Relaxed structures: InAlCTe

Films of InAlCTe with (11-20) faces were cut to different thicknesses. Each has the bulk's composition, and bare surfaces. Indices refer to the conventional cell of the ordered crystal (R3m). The in-plane lattice was held at the bulk's, and all atoms relaxed.

The (11-20) surface of InAlCTe (R3m), 3.6 Å film, relaxed in PBEsol (GPAW):
8
Lattice="7.5556 -0.0273 0 -1.674 5.9692 0 0 0 14.7799" pbc="T T F"
Te -0.502 3.038 6.036
C 2.211 5.75 6.616
In 5.797 0.626 6.848
Al 1.949 3.968 7.211
Al 2.786 0.984 7.569
In 4.96 3.611 7.932
C 3.048 2.766 8.164
Te 0.335 0.054 8.744

The (11-20) surface of InAlCTe (R3m), 5.3 Å film, relaxed in PBEsol (GPAW):
12
Lattice="7.5556 -0.0273 0 -1.674 5.9692 0 0 0 16.5598" pbc="T T F"
Te -0.573 3.206 5.889
In 5.755 0.67 6.346
C 2.173 5.803 6.661
Al 1.966 3.907 6.911
Te 0.229 0.063 8.28
Al 3.163 0.779 8.28
C 2.892 2.781 8.28
In 5.115 3.386 8.28
Al 1.966 3.907 9.648
C 2.173 5.803 9.899
In 5.755 0.67 10.214
Te -0.573 3.206 10.671

The (11-20) surface of InAlCTe (R3m), 7.1 Å film, relaxed in PBEsol (GPAW):
16
Lattice="7.5556 -0.0273 0 -1.674 5.9692 0 0 0 18.3397" pbc="T T F"
Te -0.705 3.167 5.751
In 5.631 0.685 6.236
C 2.115 5.795 6.665
Al 2.007 3.931 7.051
In 5.097 3.486 8.045
Te 0.207 0.148 8.126
Al 3.253 0.786 8.289
C 2.979 2.799 8.31
C 2.142 5.784 10.03
Al 2.416 3.771 10.051
Te -0.63 3.133 10.214
In 5.934 0.501 10.295
Al 2.844 0.946 11.289
C 2.952 2.81 11.675
In 4.794 3.669 12.103
Te 0.132 0.182 12.588
